Relaxed structures: CuGaAl

The crystal structure of CuGaAl was changed from F-43m to P4/nmm or I4mm. The composition was held, and the atoms and the lattice relaxed within each structure's symmetry.

CuGaAl (F-43m), relaxed in rVV10 (VASP):
{"group": "F-43m", "cell": {"a": 5.834}, "sites": [["Al", "4d", 0.25, 0.25, 0.75], ["Cu", "4a", 0, 0, 0], ["Ga", "4c", 0.25, 0.25, 0.25]]}

CuGaAl (F-43m), relaxed in mBEEF (VASP):
{"group": "F-43m", "cell": {"a": 5.716}, "sites": [["Al", "4d", 0.25, 0.25, 0.75], ["Cu", "4a", 0, 0, 0], ["Ga", "4c", 0.25, 0.25, 0.25]]}

CuGaAl (F-43m), relaxed in TPSS (VASP):
{"group": "F-43m", "cell": {"a": 5.732}, "sites": [["Al", "4d", 0.25, 0.25, 0.75], ["Cu", "4a", 0, 0, 0], ["Ga", "4c", 0.25, 0.25, 0.25]]}

CuGaAl (P4/nmm), relaxed in rVV10 (VASP):
{"group": "P4/nmm", "origin": 2, "cell": {"a": 4.174, "c": 5.758}, "sites": [["Al", "2b", 0.25, 0.75, 0.5], ["Cu", "2c", 0.25, 0.25, 0.7424], ["Ga", "2a", 0.25, 0.75, 0]]}

CuGaAl (P4/nmm), relaxed in mBEEF (VASP):
{"group": "P4/nmm", "origin": 2, "cell": {"a": 4.088, "c": 5.62}, "sites": [["Al", "2b", 0.25, 0.75, 0.5], ["Cu", "2c", 0.25, 0.25, 0.7456], ["Ga", "2a", 0.25, 0.75, 0]]}

CuGaAl (P4/nmm), relaxed in TPSS (VASP):
{"group": "P4/nmm", "origin": 2, "cell": {"a": 4.107, "c": 5.632}, "sites": [["Al", "2b", 0.25, 0.75, 0.5], ["Cu", "2c", 0.25, 0.25, 0.7468], ["Ga", "2a", 0.25, 0.75, 0]]}

CuGaAl (I4mm), unstable to distortion according to a learned potential, relaxed in PBEsol (our DFT code):
{"group": "I4mm", "cell": {"a": 2.766, "c": 11.294}, "sites": [["Al", "2a", 0, 0, 0.3535], ["Cu", "2a", 0, 0, 0.0019], ["Ga", "2a", 0, 0, 0.6615]]}

CuGaAl (I4mm), unstable to distortion according to a learned potential, relaxed in rVV10 (VASP):
{"group": "I4mm", "cell": {"a": 2.822, "c": 11.556}, "sites": [["Al", "2a", 0, 0, 0.3538], ["Cu", "2a", 0, 0, 0.9994], ["Ga", "2a", 0, 0, 0.6638]]}

CuGaAl (I4mm), unstable to distortion according to a learned potential, relaxed in TPSS (VASP):
{"group": "I4mm", "cell": {"a": 2.77, "c": 11.348}, "sites": [["Al", "2a", 0, 0, 0.3524], ["Cu", "2a", 0, 0, 0.0021], ["Ga", "2a", 0, 0, 0.6625]]}
